Relaxed structures: Hf4NbN5

The amount of Ta in Hf4NbN5 was varied, by putting it in place of one Hf atom (site 1 of 2) in cells of 30 and 10 atoms. In each cell the atoms and the lattice relaxed.

Hf4NbN5 (R-3m), relaxed in r2SCAN (VASP):
{"group": "R-3m", "cell": {"a": 3.181, "c": 38.85}, "sites": [["Hf", "6c", 0, 0, 0.1999], ["Hf", "6c", 0, 0, 0.3984], ["N", "3b", 0, 0, 0.5], ["N", "6c", 0, 0, 0.0991], ["N", "6c", 0, 0, 0.2992], ["Nb", "3a", 0, 0, 0]]}

Ta substituting for Hf (site 1 of 2) in Hf4NbN5 (R-3m), 8.33% Ta, relaxed in r2SCAN (VASP):
30
Lattice="-4.7649 -2.751 -0.0015 4.7652 -2.7514 0.0007 1.5913 0.9187 12.9246" pbc="T T T"
N 1.588 -4.584 1.288
N 3.178 -1.836 1.289
N 0.004 -1.832 1.407
Hf 1.589 -0.917 2.549
Hf 0.003 -3.667 2.55
Hf -1.585 -0.915 2.55
N -1.612 -2.765 3.845
N 1.617 -2.767 3.846
N 4.766 -2.718 3.846
Hf -3.176 -1.836 5.169
Ta 0.007 -1.83 5.158
Hf 3.176 -1.832 5.171
N 0.001 -3.693 6.463
N 3.156 -3.655 6.464
N 1.614 -0.902 6.463
Hf -1.579 -2.746 7.744
Hf 1.577 -2.734 7.745
Hf 0.009 -0.018 7.745
N 1.59 -4.582 9.061
N -0.001 -1.835 9.063
N 3.18 -1.835 9.062
Hf 0 -3.662 10.38
Hf -1.583 -0.92 10.38
Hf 1.586 -0.919 10.421
N 1.591 -2.836 11.617
N -1.517 -2.71 11.619
N 4.693 -2.707 11.618
Nb 0.111 -1.77 12.919
Nb 3.069 -1.773 12.907
Nb 1.587 0.793 12.907

Ta substituting for Hf (site 1 of 2) in Hf4NbN5 (R-3m), 8.33% Ta, relaxed in PBEsol (Quantum ESPRESSO):
30
Lattice="-4.7383 -2.7357 -0.0014 4.7378 -2.7347 0.0007 1.5822 0.9135 12.8811" pbc="T T T"
Nb -1.572 -2.731 0.008
Nb 1.573 -2.733 0.001
Nb -0.001 -0.006 0.001
N 1.578 -4.558 1.291
N 0.002 -1.822 1.301
N 3.158 -1.824 1.292
Hf 0.001 -3.641 2.537
Hf -1.574 -0.913 2.537
Hf 1.575 -0.914 2.537
N -1.583 -2.737 3.837
N 1.584 -2.737 3.839
N 4.739 -2.729 3.84
Hf -3.158 -1.824 5.142
Hf 3.159 -1.822 5.144
Ta 0 -1.823 5.152
N 0.001 -3.655 6.43
N 3.152 -3.642 6.43
N 1.588 -0.907 6.43
Hf -1.572 -2.731 7.719
Hf 1.576 -2.73 7.718
Hf 0.002 -0.005 7.718
N -3.157 -1.823 9.042
N 0.002 -1.822 9.037
N 3.16 -1.822 9.044
Hf 0.001 -3.643 10.353
Hf -1.575 -0.912 10.353
Hf 1.578 -0.912 10.357
N -1.572 -2.731 11.598
N 1.582 -2.741 11.597
N 4.734 -2.729 11.598

Ta substituting for Hf (site 1 of 2) in Hf4NbN5 (R-3m), 25% Ta, relaxed in r2SCAN (VASP):
10
Lattice="1.5828 2.7416 0 -1.5828 2.7416 0 0 -1.8277 12.8726" pbc="T T T"
Nb 0 0 0.004
N 0 3.655 1.349
Hf 0 1.828 2.57
N 0 0 3.854
Ta 0 3.655 5.154
N 0 1.828 6.422
Hf 0 0 7.672
N 0 3.655 9.006
Hf 0 1.828 10.344
N 0 0 11.552

Ta substituting for Hf (site 1 of 2) in Hf4NbN5 (R-3m), 25% Ta, relaxed in PBEsol (Quantum ESPRESSO):
10
Lattice="1.5742 2.7266 0 -1.5742 2.7266 0 0 -1.8177 12.812" pbc="T T T"
Nb 0 0 0.009
N 0 3.635 1.313
Hf 0 1.818 2.558
N 0 0 3.85
Ta 0 3.635 5.119
N 0 1.818 6.366
Hf 0 0 7.646
N 0 3.635 8.967
Hf 0 1.818 10.29
N 0 0 11.534
